Computed properties of Na2KInF6 (Fm-3m)

This crystal was modelled from Rb2KInF6 (Fm-3m) by replacing Rb by Na.

VASP relaxed the cell in r2SCAN, with PBE PAW potentials (F, Na_pv, K_sv, In_d), a 520 eV cutoff, Gaussian smearing of 0.02 eV. That geometry also served for the hybrid PBE0@PBE (GPAW). A copy was also relaxed with PBEsol (VASP) and the machine-learned potential PET-MAD-S 1.6.

Computing times, on virtual CPUs of a shared server
Method | k-points | One run
r2SCAN (VASP) | 5×5×5 | not given
PBEsol (VASP) | 5×5×5 | not given
PBE0@PBE (GPAW) | 3×3×3 | 81 s on 2 CPUs
PET-MAD-S 1.6 | n/a | under 1 s on 1 CPU
One run is the wall time to compute the 10-atom cell from scratch, at fixed geometry with those k-points, plus any analysis of its bands, orbitals and charges, which differs between methods.

A machine-learned potential finds that this structure, once disturbed, distorts and gains at least 194 meV per atom.

The crystal is cubic (Fm-3m). Its primitive cell in POSCAR format:
Na2KInF6
1.0
-3.1819 -3.1819 4.4999
-3.1819 3.1819 4.4999
-6.3638 0 0
F K Na In
6 1 2 1
Direct
0.7706 0.2294 0.2294
0.2294 0.2294 0.7706
0.2294 0.7706 0.7706
0.2294 0.7706 0.2294
0.7706 0.2294 0.7706
0.7706 0.7706 0.2294
0.5 0.5 0.5
0.75 0.75 0.75
0.25 0.25 0.25
0 0 0

K has 6 F at 2.44 Å; In has 6 F at 2.06 Å.

Band gap (eV): r2SCAN gives 5.29, PBE0@PBE gives 7.27, PBEsol gives 4.52
Formation energy (eV/atom): r2SCAN gives −2.735, PBEsol gives −2.508, PET-MAD-S 1.6 gives −2.744
Volume per atom (Å³): r2SCAN gives 18.22, PBEsol gives 18.22, PET-MAD-S 1.6 gives 18.20
Harmonic-mean electron mass (m_e): r2SCAN gives 0.606, PBEsol gives 0.595

In r2SCAN the gap is indirect; the valence edge is mainly F p; the conduction edge is mainly Na s, In s and F s.

At 0 K, PET-MAD-S 1.6 finds it unstable, with imaginary vibration at the zone centre (down to 134i cm⁻¹).